Relaxed structures: GaAlSSe2

Biaxial strain was applied to GaAlSSe2 in the (001) plane. Positive strain is tensile. Indices refer to the conventional cell of the ordered crystal (Cc). The atoms and the rest of the lattice relaxed, so that the only stress is the imposed one.

GaAlSSe2 (Cc), relaxed in LDA (GPAW):
{"group": "Cc", "cell": {"a": 6.482, "b": 11.313, "c": 6.557, "beta": 109.25}, "sites": [["Al", "4a", 0.4672, 0.256, 0.998], ["Ga", "4a", 0.007, 0.4137, 0.001], ["S", "4a", 0.3695, 0.4151, 0.1332], ["Se", "4a", 0.3267, 0.0789, 0.1107], ["Se", "4a", 0.3593, 0.2655, 0.6095]]}

GaAlSSe2 (Cc), relaxed in OFR2 (VASP):
{"group": "Cc", "cell": {"a": 6.544, "b": 11.467, "c": 6.599, "beta": 108.75}, "sites": [["Al", "4a", 0.0344, 0.2439, 0.5023], ["Ga", "4a", 0.4907, 0.0854, 0.499], ["S", "4a", 0.1352, 0.0865, 0.3705], ["Se", "4a", 0.144, 0.2395, 0.8895], ["Se", "4a", 0.166, 0.4212, 0.3862]]}

GaAlSSe2 (Cc), relaxed in PBE0-1/3 (our DFT code):
{"group": "Cc", "cell": {"a": 6.602, "b": 11.631, "c": 6.649, "beta": 108.6}, "sites": [["Al", "4a", 0.0349, 0.2456, 0.503], ["Ga", "4a", 0.4912, 0.0859, 0.4995], ["S", "4a", 0.1397, 0.0922, 0.3741], ["Se", "4a", 0.1472, 0.2441, 0.887], ["Se", "4a", 0.1571, 0.4215, 0.3839]]}

GaAlSSe2 (Cc), -1.5% biaxial strain in the (001) plane, relaxed in HSE06 (our DFT code):
{"group": "Cc", "cell": {"a": 6.525, "b": 11.511, "c": 6.686, "beta": 108.29}, "sites": [["Al", "4a", 0.4656, 0.2544, 0.9968], ["Ga", "4a", 0.0078, 0.4143, 0.9996], ["S", "4a", 0.3632, 0.4108, 0.1251], ["Se", "4a", 0.337, 0.0786, 0.1165], ["Se", "4a", 0.3562, 0.2589, 0.6144]]}

GaAlSSe2 (Cc), -1.5% biaxial strain in the (001) plane, relaxed in PBEsol (our DFT code):
{"group": "Cc", "cell": {"a": 6.446, "b": 11.317, "c": 6.63, "beta": 108.61}, "sites": [["Al", "4a", 0.4662, 0.255, 0.9969], ["Ga", "4a", 0.0077, 0.4139, 0], ["S", "4a", 0.3684, 0.4151, 0.1305], ["Se", "4a", 0.3266, 0.078, 0.1139], ["Se", "4a", 0.3608, 0.2655, 0.6111]]}

GaAlSSe2 (Cc), -1.5% biaxial strain in the (001) plane, relaxed in r2SCAN (our DFT code):
{"group": "Cc", "cell": {"a": 6.511, "b": 11.453, "c": 6.675, "beta": 108.29}, "sites": [["Al", "4a", 0.4661, 0.2553, 0.997], ["Ga", "4a", 0.0078, 0.4148, 0.9999], ["S", "4a", 0.3635, 0.4128, 0.125], ["Se", "4a", 0.3355, 0.0791, 0.1164], ["Se", "4a", 0.3569, 0.2596, 0.6141]]}

GaAlSSe2 (Cc), -1.5% biaxial strain in the (001) plane, relaxed in LDA (GPAW):
{"group": "Cc", "cell": {"a": 6.385, "b": 11.144, "c": 6.576, "beta": 108.95}, "sites": [["Al", "4a", 0.0327, 0.2439, 0.5031], ["Ga", "4a", 0.494, 0.0864, 0.5003], ["S", "4a", 0.1278, 0.0825, 0.3663], ["Se", "4a", 0.1378, 0.2314, 0.8895], ["Se", "4a", 0.1781, 0.4212, 0.3885]]}

GaAlSSe2 (Cc), -1.5% biaxial strain in the (001) plane, relaxed in OFR2 (VASP):
{"group": "Cc", "cell": {"a": 6.446, "b": 11.293, "c": 6.615, "beta": 108.43}, "sites": [["Al", "4a", 0.4658, 0.2563, 0.9967], ["Ga", "4a", 0.0084, 0.4144, 0.9998], ["S", "4a", 0.3673, 0.416, 0.1299], ["Se", "4a", 0.3293, 0.0788, 0.1146], ["Se", "4a", 0.359, 0.2637, 0.6114]]}

GaAlSSe2 (Cc), -1.5% biaxial strain in the (001) plane, relaxed in PBE0-1/3 (our DFT code):
{"group": "Cc", "cell": {"a": 6.503, "b": 11.457, "c": 6.663, "beta": 108.29}, "sites": [["Al", "4a", 0.0343, 0.2452, 0.5033], ["Ga", "4a", 0.4924, 0.0856, 0.5004], ["S", "4a", 0.1371, 0.0887, 0.3749], ["Se", "4a", 0.1437, 0.2412, 0.8858], ["Se", "4a", 0.1627, 0.4212, 0.3832]]}

GaAlSSe2 (Cc), -3% biaxial strain in the (001) plane, relaxed in HSE06 (our DFT code):
{"group": "Cc", "cell": {"a": 6.425, "b": 11.335, "c": 6.702, "beta": 107.96}, "sites": [["Al", "4a", 0.466, 0.2547, 0.9962], ["Ga", "4a", 0.0067, 0.4145, 0.9985], ["S", "4a", 0.3658, 0.4139, 0.1249], ["Se", "4a", 0.3319, 0.0788, 0.1174], ["Se", "4a", 0.3594, 0.2618, 0.6155]]}

GaAlSSe2 (Cc), -3% biaxial strain in the (001) plane, relaxed in PBEsol (our DFT code):
{"group": "Cc", "cell": {"a": 6.348, "b": 11.145, "c": 6.647, "beta": 108.3}, "sites": [["Al", "4a", 0.0338, 0.2449, 0.5044], ["Ga", "4a", 0.4931, 0.0862, 0.5012], ["S", "4a", 0.1289, 0.0825, 0.3686], ["Se", "4a", 0.1366, 0.2316, 0.888], ["Se", "4a", 0.1778, 0.4221, 0.3853]]}

GaAlSSe2 (Cc), -3% biaxial strain in the (001) plane, relaxed in r2SCAN (our DFT code):
{"group": "Cc", "cell": {"a": 6.412, "b": 11.279, "c": 6.692, "beta": 107.94}, "sites": [["Al", "4a", 0.0336, 0.2445, 0.5038], ["Ga", "4a", 0.4932, 0.0851, 0.5014], ["S", "4a", 0.1341, 0.0845, 0.3748], ["Se", "4a", 0.1402, 0.2377, 0.8849], ["Se", "4a", 0.1691, 0.4208, 0.3827]]}

GaAlSSe2 (Cc), -3% biaxial strain in the (001) plane, relaxed in LDA (GPAW):
{"group": "Cc", "cell": {"a": 6.288, "b": 10.974, "c": 6.596, "beta": 108.66}, "sites": [["Al", "4a", 0.467, 0.256, 0.9952], ["Ga", "4a", 0.0053, 0.4133, 0.9982], ["S", "4a", 0.3749, 0.4192, 0.1355], ["Se", "4a", 0.3179, 0.0785, 0.1122], ["Se", "4a", 0.3646, 0.2716, 0.6113]]}

GaAlSSe2 (Cc), -3% biaxial strain in the (001) plane, relaxed in OFR2 (VASP):
{"group": "Cc", "cell": {"a": 6.348, "b": 11.122, "c": 6.635, "beta": 108.12}, "sites": [["Al", "4a", 0.034, 0.2437, 0.5043], ["Ga", "4a", 0.4926, 0.0858, 0.5016], ["S", "4a", 0.1304, 0.0817, 0.3695], ["Se", "4a", 0.1382, 0.2334, 0.8875], ["Se", "4a", 0.1751, 0.4214, 0.3846]]}

GaAlSSe2 (Cc), -3% biaxial strain in the (001) plane, relaxed in PBE0-1/3 (our DFT code):
{"group": "Cc", "cell": {"a": 6.404, "b": 11.283, "c": 6.678, "beta": 107.96}, "sites": [["Al", "4a", 0.466, 0.2551, 0.996], ["Ga", "4a", 0.0066, 0.4146, 0.9985], ["S", "4a", 0.3655, 0.4144, 0.125], ["Se", "4a", 0.3323, 0.079, 0.1176], ["Se", "4a", 0.3594, 0.2617, 0.6153]]}

GaAlSSe2 (Cc), -4.5% biaxial strain in the (001) plane, relaxed in HSE06 (our DFT code):
{"group": "Cc", "cell": {"a": 6.326, "b": 11.16, "c": 6.718, "beta": 107.61}, "sites": [["Al", "4a", 0.0339, 0.2451, 0.5049], ["Ga", "4a", 0.4941, 0.0854, 0.5029], ["S", "4a", 0.1317, 0.0836, 0.3746], ["Se", "4a", 0.1379, 0.2354, 0.8835], ["Se", "4a", 0.1726, 0.4212, 0.3817]]}

GaAlSSe2 (Cc), -4.5% biaxial strain in the (001) plane, relaxed in PBEsol (our DFT code):
{"group": "Cc", "cell": {"a": 6.25, "b": 10.972, "c": 6.665, "beta": 107.99}, "sites": [["Al", "4a", 0.4657, 0.255, 0.9936], ["Ga", "4a", 0.0063, 0.4134, 0.9972], ["S", "4a", 0.3738, 0.4188, 0.1337], ["Se", "4a", 0.3185, 0.0774, 0.1156], ["Se", "4a", 0.3655, 0.2714, 0.6124]]}

GaAlSSe2 (Cc), -4.5% biaxial strain in the (001) plane, relaxed in r2SCAN (our DFT code):
{"group": "Cc", "cell": {"a": 6.312, "b": 11.104, "c": 6.711, "beta": 107.58}, "sites": [["Al", "4a", 0.0337, 0.2444, 0.5052], ["Ga", "4a", 0.494, 0.0851, 0.5028], ["S", "4a", 0.1317, 0.0823, 0.3739], ["Se", "4a", 0.1378, 0.2351, 0.884], ["Se", "4a", 0.1731, 0.421, 0.3817]]}

GaAlSSe2 (Cc), -4.5% biaxial strain in the (001) plane, relaxed in LDA (GPAW):
{"group": "Cc", "cell": {"a": 6.19, "b": 10.804, "c": 6.619, "beta": 108.38}, "sites": [["Al", "4a", 0.0338, 0.2443, 0.5071], ["Ga", "4a", 0.4951, 0.0873, 0.5037], ["S", "4a", 0.1223, 0.0801, 0.3614], ["Se", "4a", 0.1337, 0.2254, 0.8883], ["Se", "4a", 0.1854, 0.4222, 0.3871]]}

GaAlSSe2 (Cc), -4.5% biaxial strain in the (001) plane, relaxed in OFR2 (VASP):
{"group": "Cc", "cell": {"a": 6.25, "b": 10.95, "c": 6.656, "beta": 107.77}, "sites": [["Al", "4a", 0.0341, 0.2438, 0.5059], ["Ga", "4a", 0.4933, 0.0859, 0.5035], ["S", "4a", 0.128, 0.0802, 0.3678], ["Se", "4a", 0.1359, 0.2308, 0.8867], ["Se", "4a", 0.1788, 0.4217, 0.3837]]}

GaAlSSe2 (Cc), -4.5% biaxial strain in the (001) plane, relaxed in PBE0-1/3 (our DFT code):
{"group": "Cc", "cell": {"a": 6.305, "b": 11.109, "c": 6.695, "beta": 107.61}, "sites": [["Al", "4a", 0.0339, 0.2447, 0.5051], ["Ga", "4a", 0.4943, 0.0854, 0.503], ["S", "4a", 0.132, 0.0832, 0.3742], ["Se", "4a", 0.138, 0.2355, 0.8838], ["Se", "4a", 0.172, 0.4211, 0.3815]]}

GaAlSSe2 (Cc), -4.5% biaxial strain in the (001) plane, other dimensions held, relaxed in HSE06 (our DFT code):
{"group": "Cc", "cell": {"a": 6.326, "b": 11.16, "c": 6.642, "beta": 107.81}, "sites": [["Al", "4a", 0.0338, 0.2445, 0.5044], ["Ga", "4a", 0.4936, 0.0855, 0.5021], ["S", "4a", 0.1309, 0.0832, 0.3716], ["Se", "4a", 0.1382, 0.2346, 0.8858], ["Se", "4a", 0.1738, 0.421, 0.3837]]}

GaAlSSe2 (Cc), -4.5% biaxial strain in the (001) plane, other dimensions held, relaxed in PBEsol (our DFT code):
{"group": "Cc", "cell": {"a": 6.25, "b": 10.972, "c": 6.583, "beta": 108.12}, "sites": [["Al", "4a", 0.034, 0.2443, 0.5057], ["Ga", "4a", 0.4931, 0.0867, 0.502], ["S", "4a", 0.1255, 0.0805, 0.3636], ["Se", "4a", 0.1349, 0.2278, 0.89], ["Se", "4a", 0.1827, 0.4224, 0.3864]]}

GaAlSSe2 (Cc), -4.5% biaxial strain in the (001) plane, other dimensions held, relaxed in r2SCAN (our DFT code):
{"group": "Cc", "cell": {"a": 6.312, "b": 11.104, "c": 6.629, "beta": 107.82}, "sites": [["Al", "4a", 0.0335, 0.2437, 0.5046], ["Ga", "4a", 0.4935, 0.0852, 0.502], ["S", "4a", 0.1308, 0.082, 0.3708], ["Se", "4a", 0.1381, 0.2343, 0.8863], ["Se", "4a", 0.1743, 0.4208, 0.3839]]}

GaAlSSe2 (Cc), -4.5% biaxial strain in the (001) plane, other dimensions held, relaxed in LDA (GPAW):
{"group": "Cc", "cell": {"a": 6.19, "b": 10.804, "c": 6.526, "beta": 108.45}, "sites": [["Al", "4a", 0.0334, 0.2434, 0.5062], ["Ga", "4a", 0.4944, 0.0874, 0.5027], ["S", "4a", 0.1216, 0.0793, 0.3585], ["Se", "4a", 0.1343, 0.2245, 0.891], ["Se", "4a", 0.1866, 0.4219, 0.3892]]}

GaAlSSe2 (Cc), -4.5% biaxial strain in the (001) plane, other dimensions held, relaxed in OFR2 (VASP):
{"group": "Cc", "cell": {"a": 6.25, "b": 10.95, "c": 6.569, "beta": 107.96}, "sites": [["Al", "4a", 0.0341, 0.243, 0.5054], ["Ga", "4a", 0.4926, 0.0861, 0.5022], ["S", "4a", 0.1271, 0.0797, 0.3649], ["Se", "4a", 0.1365, 0.2298, 0.8894], ["Se", "4a", 0.1799, 0.4215, 0.3857]]}

GaAlSSe2 (Cc), -4.5% biaxial strain in the (001) plane, other dimensions held, relaxed in PBE0-1/3 (our DFT code):
{"group": "Cc", "cell": {"a": 6.305, "b": 11.109, "c": 6.619, "beta": 107.81}, "sites": [["Al", "4a", 0.4663, 0.256, 0.9954], ["Ga", "4a", 0.0063, 0.4146, 0.9978], ["S", "4a", 0.3689, 0.4172, 0.1287], ["Se", "4a", 0.3268, 0.0791, 0.1165], ["Se", "4a", 0.3616, 0.2653, 0.6139]]}
